Orthorhombic CdCu2ZnO4 from first principles

This crystal was built from MgSn2ZnO4 (Imm2; itself made from SnO by substitution) by replacing Mg by Cd, then replacing Sn by Cu.

We optimised the atoms and lattice with plane-wave r2SCAN+rVV10 in VASP, keeping the symmetry. For comparison we relaxed it with rev-vdW-DF2 (VASP).

Computing times, on virtual CPUs of a shared Intel Xeon server
Method | k-points | One run
r2SCAN+rVV10 (VASP) | 9×9×9 | 3.1 min on 16 CPUs
rev-vdW-DF2 (VASP) | 9×9×9 | 2.8 min on 4 CPUs
HSE06 (VASP) | 5×5×5 | 87 min on 16 CPUs
One run is the wall time to compute the 8-atom cell from scratch, at fixed geometry with those k-points, plus any analysis of its bands, orbitals and charges, which differs between methods.

The cell's proportions changed by 33% as it relaxed. A machine-learned potential finds that this structure, once disturbed, distorts and gains at least 109 meV per atom. The density of states is a broadened average over interpolated bands, and can be 20% or more from the value at the Fermi level itself.

The crystal is orthorhombic (Imm2). Its primitive cell in POSCAR format:
CdCu2ZnO4
1.0
-2.7699 2.7779 3.2474
2.7699 -2.7779 3.2474
2.7699 2.7779 -3.2474
O Cd Zn Cu
4 1 1 2
Direct
0.0283 0.5075 0.0023
0.5052 0.5075 0.4792
0.5052 0.026 0.9977
0.0283 0.026 0.5208
0.6149 0.6149 0
0.8108 0.3108 0.5
0.2144 0.2144 0
0.2929 0.7929 0.5

Formation energy (eV/atom): r2SCAN+rVV10 gives −0.847, rev-vdW-DF2 gives −0.781
Volume per atom (Å³): r2SCAN+rVV10 gives 12.49, rev-vdW-DF2 gives 13.02
Density of states at E_F (states/eV per atom): r2SCAN+rVV10 gives 0.39, rev-vdW-DF2 gives 0.41

It has no band gap in r2SCAN+rVV10, and the states at the Fermi level are mainly Cu d and O p.